Hexagonal TlMnO3 from first principles

The starting structure is Materials Project mp-768374.

VASP relaxed the atoms and the lattice in PBE+U, with PBE PAW potentials (O, Mn_pv, Tl_d), a 520 eV cutoff, Gaussian smearing of 0.05 eV, U = 3.9 eV on Mn d and 4×4×2 k-points along the computed cell's own vectors. r2SCAN was run once at that geometry, with no U, from the same starting spins. The spins are collinear and spin–orbit coupling is left out, so no moment has an orbital part. An atom's moment is the part within a sphere round it, so the atoms' moments needn't add up to the cell's. In a test, such moments on V to Ni lay typically 0.2 to 0.4 μB from measured ordered moments. In a test, a search of spin orders like the one below ended with antiparallel spins for three in four known antiferromagnets, and with parallel ones for seven in eight ferromagnets.

Computing times, on virtual CPUs of a shared server
Method | k-points | Work | Runs | Total CPU time
PBE+U (VASP) | 4×4×2 | 1 cell of 30 atoms, relaxed | 5 | 3 h
r2SCAN (VASP) | 4×4×2 | 1 cell of 30 atoms, fixed geometry | 1 | 60 min
A total includes any relaxation, mostly from another method's geometry, and further runs for band edges, spin states, other properties or references, whose cells and meshes can differ.

In a metal, r2SCAN tends to overstate moments. The PBE+U formation energy is against the pure elements, each relaxed by the same method but with no U on Mn. It includes the fitted corrections of Wang et al. (2021) that the Materials Project uses: −0.687 eV for each O and −1.668 eV for each Mn. In a test on known compounds, such values lay typically 0.05 eV per atom from measured enthalpies, and over 0.18 in one case of ten. It doesn't show whether the crystal is stable against other compounds.

The crystal is hexagonal (P63cm). Its 30-atom cell in POSCAR format:
TlMnO3
1.0
6.1278 0 0
-3.0639 5.3068 0
0 0 12.0384
O Mn Tl
18 6 6
Direct
0.684 0.684 0.1545
0.6489 0.6489 0.8328
0.3511 0.3511 0.3328
0.316 0.316 0.6545
0.6667 0.3333 0.5024
0 0 0.9778
0 0 0.4778
0.6667 0.3333 0.0024
0.316 0 0.1545
0.3511 0 0.8328
0 0.684 0.6545
0.6489 0 0.3328
0 0.6489 0.3328
0.684 0 0.6545
0.3333 0.6667 0.0024
0.3333 0.6667 0.5024
0 0.3511 0.8328
0 0.316 0.1545
0.6654 0.6654 0.9936
0.3346 0.3346 0.4936
0.3346 0 0.9936
0 0.6654 0.4936
0.6654 0 0.4936
0 0.3346 0.9936
0.6667 0.3333 0.733
0 0 0.7637
0 0 0.2637
0.6667 0.3333 0.233
0.3333 0.6667 0.233
0.3333 0.6667 0.733

Spin moments in μB, in the same order of atoms:
PBE+U: −0.04 −0.04 −0.04 −0.04 −0.06 −0.05 −0.05 −0.06 −0.04 −0.04 −0.04 −0.04 −0.04 −0.04 −0.06 −0.06 −0.04 −0.04 3.95 3.95 3.95 3.95 3.95 3.95 0.03 0.03 0.03 0.03 0.03 0.03
r2SCAN: −0.01 −0.01 −0.01 −0.01 0.01 0.01 0.01 0.01 −0.01 −0.01 −0.01 −0.01 −0.01 −0.01 0.01 0.01 −0.01 −0.01 3.78 3.78 3.78 3.78 3.78 3.78 0.04 0.04 0.04 0.04 0.04 0.04

Net spin moment of the 30-atom cell: PBE+U gives 23.94 μB, r2SCAN gives 23.94 μB
Formation energy: PBE+U gives −1.519 eV/atom
Volume: PBE+U gives 13.05 Å³ per atom

In PBE+U the state given has parallel spins, and no gap or one of under 0.1 eV. Its spins started with sizes of 5 μB on Mn. The crystal was first relaxed from a start with parallel spins, and two other patterns of signs were then tried at that geometry. The first state is the one given. The nearest other had antiparallel spins that cancel, and lay 11 meV per atom of Mn above it. An order that wasn't tried may lie lower. The relaxation kept the symmetry of the atoms and their starting spins. Any distortions of under 0.02 Å were then averaged out.